Relaxed structures: Mg4YAu5

In Mg4YAu5, one Mg atom in 16 (next to 8 Au and 6 Mg) was replaced by Al or Cd. All runs used one cell of 40 atoms, in which the atoms and the lattice relaxed.

Mg4YAu5 (P4/mmm), relaxed in r2SCAN:
{"group": "P4/mmm", "cell": {"a": 3.332, "c": 16.739}, "sites": [["Au", "1d", 0.5, 0.5, 0.5], ["Au", "2h", 0.5, 0.5, 0.1164], ["Au", "2h", 0.5, 0.5, 0.3088], ["Mg", "2g", 0, 0, 0.2129], ["Mg", "2g", 0, 0, 0.4046], ["Y", "1a", 0, 0, 0]]}

Mg4YAu5 (P4/mmm), relaxed in PBEsol:
{"group": "P4/mmm", "cell": {"a": 3.314, "c": 16.647}, "sites": [["Au", "1d", 0.5, 0.5, 0.5], ["Au", "2h", 0.5, 0.5, 0.1156], ["Au", "2h", 0.5, 0.5, 0.3087], ["Mg", "2g", 0, 0, 0.2123], ["Mg", "2g", 0, 0, 0.4044], ["Y", "1a", 0, 0, 0]]}

Al substituting for Mg (next to 8 Au and 6 Mg) in Mg4YAu5 (P4/mmm), 1 in 16, relaxed in r2SCAN:
{"group": "I4mm", "cell": {"a": 6.683, "c": 33.14}, "sites": [["Al", "2a", 0, 0, 0.2027], ["Au", "8c", 0.2417, 0.2417, 0.1558], ["Au", "8c", 0.2427, 0.2427, 0.2488], ["Au", "8c", 0.2483, 0.2483, 0.5589], ["Au", "8c", 0.249, 0.249, 0.8449], ["Au", "8c", 0.2496, 0.2496, 0.9416], ["Mg", "2a", 0, 0, 0.1058], ["Mg", "2a", 0, 0, 0.2982], ["Mg", "2a", 0, 0, 0.3933], ["Mg", "2a", 0, 0, 0.6087], ["Mg", "2a", 0, 0, 0.7023], ["Mg", "2a", 0, 0, 0.7958], ["Mg", "2a", 0, 0, 0.8931], ["Mg", "4b", 0, 0.5, 0.1069], ["Mg", "4b", 0, 0.5, 0.2024], ["Mg", "4b", 0, 0.5, 0.2972], ["Mg", "4b", 0, 0.5, 0.3931], ["Y", "2a", 0, 0, 0.0003], ["Y", "2a", 0, 0, 0.5002], ["Y", "4b", 0, 0.5, 0.0001]]}

Al substituting for Mg (next to 8 Au and 6 Mg) in Mg4YAu5 (P4/mmm), 1 in 16, relaxed in PBEsol:
{"group": "I4mm", "cell": {"a": 6.643, "c": 33.023}, "sites": [["Al", "2a", 0, 0, 0.2025], ["Au", "8c", 0.2414, 0.2414, 0.1557], ["Au", "8c", 0.2422, 0.2422, 0.2488], ["Au", "8c", 0.2478, 0.2478, 0.5584], ["Au", "8c", 0.2484, 0.2484, 0.8451], ["Au", "8c", 0.2496, 0.2496, 0.9421], ["Mg", "2a", 0, 0, 0.1051], ["Mg", "2a", 0, 0, 0.2987], ["Mg", "2a", 0, 0, 0.3936], ["Mg", "2a", 0, 0, 0.6085], ["Mg", "2a", 0, 0, 0.7022], ["Mg", "2a", 0, 0, 0.7957], ["Mg", "2a", 0, 0, 0.8935], ["Mg", "4b", 0, 0.5, 0.1066], ["Mg", "4b", 0, 0.5, 0.2023], ["Mg", "4b", 0, 0.5, 0.2973], ["Mg", "4b", 0, 0.5, 0.3935], ["Y", "2a", 0, 0, 0.0003], ["Y", "2a", 0, 0, 0.5001], ["Y", "4b", 0, 0.5, 0.0001]]}

Cd substituting for Mg (next to 8 Au and 6 Mg) in Mg4YAu5 (P4/mmm), 1 in 16, relaxed in r2SCAN:
{"group": "I4mm", "cell": {"a": 6.679, "c": 33.452}, "sites": [["Au", "8c", 0.2435, 0.2435, 0.7511], ["Au", "8c", 0.2443, 0.2443, 0.6535], ["Au", "8c", 0.2478, 0.2478, 0.3458], ["Au", "8c", 0.2483, 0.2483, 0.058], ["Au", "8c", 0.2498, 0.2498, 0.9417], ["Cd", "2a", 0, 0, 0.2026], ["Mg", "2a", 0, 0, 0.1073], ["Mg", "2a", 0, 0, 0.2969], ["Mg", "2a", 0, 0, 0.3938], ["Mg", "2a", 0, 0, 0.6054], ["Mg", "2a", 0, 0, 0.7023], ["Mg", "2a", 0, 0, 0.7989], ["Mg", "2a", 0, 0, 0.8934], ["Mg", "4b", 0, 0.5, 0.1061], ["Mg", "4b", 0, 0.5, 0.2024], ["Mg", "4b", 0, 0.5, 0.2981], ["Mg", "4b", 0, 0.5, 0.3936], ["Y", "2a", 0, 0, 0.5001], ["Y", "2a", 0, 0, 0.9997], ["Y", "4b", 0, 0.5, 0.4998]]}

Cd substituting for Mg (next to 8 Au and 6 Mg) in Mg4YAu5 (P4/mmm), 1 in 16, relaxed in PBEsol:
{"group": "I4mm", "cell": {"a": 6.642, "c": 33.255}, "sites": [["Au", "8c", 0.2439, 0.2439, 0.7509], ["Au", "8c", 0.2447, 0.2447, 0.6535], ["Au", "8c", 0.2477, 0.2477, 0.3458], ["Au", "8c", 0.2482, 0.2482, 0.0576], ["Au", "8c", 0.2498, 0.2498, 0.9421], ["Cd", "2a", 0, 0, 0.2025], ["Mg", "2a", 0, 0, 0.1072], ["Mg", "2a", 0, 0, 0.2967], ["Mg", "2a", 0, 0, 0.3941], ["Mg", "2a", 0, 0, 0.6052], ["Mg", "2a", 0, 0, 0.7021], ["Mg", "2a", 0, 0, 0.799], ["Mg", "2a", 0, 0, 0.8936], ["Mg", "4b", 0, 0.5, 0.1058], ["Mg", "4b", 0, 0.5, 0.2022], ["Mg", "4b", 0, 0.5, 0.2982], ["Mg", "4b", 0, 0.5, 0.3939], ["Y", "2a", 0, 0, 0.5001], ["Y", "2a", 0, 0, 0.9997], ["Y", "4b", 0, 0.5, 0.4999]]}
